Computed properties of KRb5Cu2Br4 (C2/m)

This crystal was derived from Rb3AuBr2 (Immm) by replacing 16.7% of the Rb by K in an ordered pattern, then replacing Au by Cu.

How was it computed?
The DFT code relaxed the cell in HSE06, with the DFT code's soft PAW datasets, plane waves to 420 eV, Gaussian smearing of 0.02 eV, and energies, forces and stresses corrected to twice the k-points along each axis by r2SCAN's change. A copy was also relaxed with r2SCAN and r2SCAN+SOC.

Computing times, on virtual CPUs of a shared Intel Xeon server
Method | k-points | One run
HSE06 | 2×2×2 | 3.8 min on 1 CPU
r2SCAN | 4×3×4 | 3 min on 1 CPU
r2SCAN+SOC | 4×3×4 | 2.6 min on 4 CPUs
DD-PBE0+SOC | 2×2×2 | 6.6 min on 4 CPUs
One run is the wall time to compute the 12-atom cell from scratch, at fixed geometry with those k-points, plus any analysis of its bands, orbitals and charges, which differs between methods. One run of DD-PBE0+SOC leaves out the run for its permittivity. Semilocal runs correct the energies, forces and stresses of HSE06 for a coarse k-mesh, and a single run's time leaves them out.

The formation energy's elemental references include the Br2 molecule. The HSE06 k-mesh is coarse, which can put its gap about 0.05 eV off.

What does the calculation predict?
Property | HSE06 | r2SCAN | r2SCAN+SOC
Band gap (eV) | 2.55 | 2.53 | 2.51
Formation energy (eV/atom) | −1.115 | −1.164 | −1.163
Volume per atom (Å³) | 43.00 | 41.34 | 41.33
Bulk modulus (GPa) | 10 | 12 | n/a
Harmonic-mean electron mass (m_e) | 0.671 | n/a | n/a
Shear modulus (GPa) | 6 | 6 | n/a

In HSE06 the gap is direct. The hybrid DD-PBE0+SOC in a DFT program disagrees on the band gap, giving 3.59 eV.

What is known of its stability?
At 0 K, PBEsol in a DFT program finds no imaginary vibration at the zone centre.

Where are the atoms?
{"space_group": "C2/m (No. 12)", "abc_angstrom": [8.569, 14.937, 8.567], "angles": [90, 109.77, 90], "sites": [["Br", "8j", 0.2454, 0.1626, 0.2465], ["K", "2a", 0, 0, 0], ["Rb", "2d", 0, 0.5, 0.5], ["Rb", "4h", 0, 0.1741, 0.5], ["Rb", "4g", 0, 0.3274, 0], ["Cu", "4i", 0.2447, 0, 0.7529]]}